Relaxed structures: Ge4S2SeTe

In Ge4S2SeTe, every Ge atom was replaced by Cd, Sn or Pb. Each began in the structure of Ge4S2SeTe, and the atoms and the lattice relaxed within its symmetry.

Ge4S2SeTe (Pm), relaxed in rev-vdW-DF2 (VASP):
{"group": "Pm", "cell": {"a": 4.475, "b": 3.863, "c": 10.864, "beta": 90.02}, "sites": [["Ge", "1a", 0.6249, 0, 0.6069], ["Ge", "1a", 0.8748, 0, 0.1331], ["Ge", "1b", 0.0705, 0.5, 0.8753], ["Ge", "1b", 0.3773, 0.5, 0.3759], ["S", "1a", 0.0236, 0, 0.3499], ["S", "1b", 0.5208, 0.5, 0.1596], ["Se", "1b", 0.0065, 0.5, 0.6393], ["Te", "1a", 0.5017, 0, 0.8601]]}

Cd4S2SeTe (P4mm), relaxed in rev-vdW-DF2 (VASP):
{"group": "P4mm", "cell": {"a": 4.01, "c": 11.613}, "sites": [["Cd", "1a", 0, 0, 0.0904], ["Cd", "1a", 0, 0, 0.6279], ["Cd", "1b", 0.5, 0.5, 0.3998], ["Cd", "1b", 0.5, 0.5, 0.8602], ["S", "1a", 0, 0, 0.8628], ["S", "1b", 0.5, 0.5, 0.6346], ["Se", "1a", 0, 0, 0.3918], ["Te", "1b", 0.5, 0.5, 0.1326]]}

Sn4S2SeTe (Pm), relaxed in rev-vdW-DF2 (VASP):
{"group": "Pm", "cell": {"a": 4.564, "b": 4.167, "c": 11.527, "beta": 90.22}, "sites": [["S", "1a", 0.9978, 0, 0.6464], ["S", "1b", 0.4949, 0.5, 0.8454], ["Se", "1b", 0.0343, 0.5, 0.3583], ["Sn", "1a", 0.6353, 0, 0.399], ["Sn", "1a", 0.8723, 0, 0.8711], ["Sn", "1b", 0.0673, 0.5, 0.1156], ["Sn", "1b", 0.3743, 0.5, 0.6222], ["Te", "1a", 0.5238, 0, 0.142]]}

Pb4S2SeTe (Pm), relaxed in rev-vdW-DF2 (VASP):
{"group": "Pm", "cell": {"a": 4.387, "b": 4.356, "c": 12.403, "beta": 90.47}, "sites": [["Pb", "1a", 0.7246, 0, 0.1378], ["Pb", "1a", 0.7379, 0, 0.6122], ["Pb", "1b", 0.2236, 0.5, 0.3763], ["Pb", "1b", 0.2598, 0.5, 0.8948], ["S", "1a", 0.7648, 0, 0.3685], ["S", "1b", 0.2762, 0.5, 0.127], ["Se", "1b", 0.2504, 0.5, 0.6159], ["Te", "1a", 0.7626, 0, 0.8674]]}

Sn4S2SeTe (Pm), held on the lattice of Ge4S2SeTe, relaxed in rev-vdW-DF2 (VASP):
{"group": "Pm", "cell": {"a": 4.468, "b": 3.865, "c": 10.888, "beta": 90.05}, "sites": [["S", "1a", 0.9866, 0, 0.6415], ["S", "1b", 0.4819, 0.5, 0.8527], ["Se", "1b", 0.046, 0.5, 0.3605], ["Sn", "1a", 0.6274, 0, 0.4058], ["Sn", "1a", 0.8862, 0, 0.876], ["Sn", "1b", 0.0574, 0.5, 0.1052], ["Sn", "1b", 0.3875, 0.5, 0.6185], ["Te", "1a", 0.527, 0, 0.1399]]}
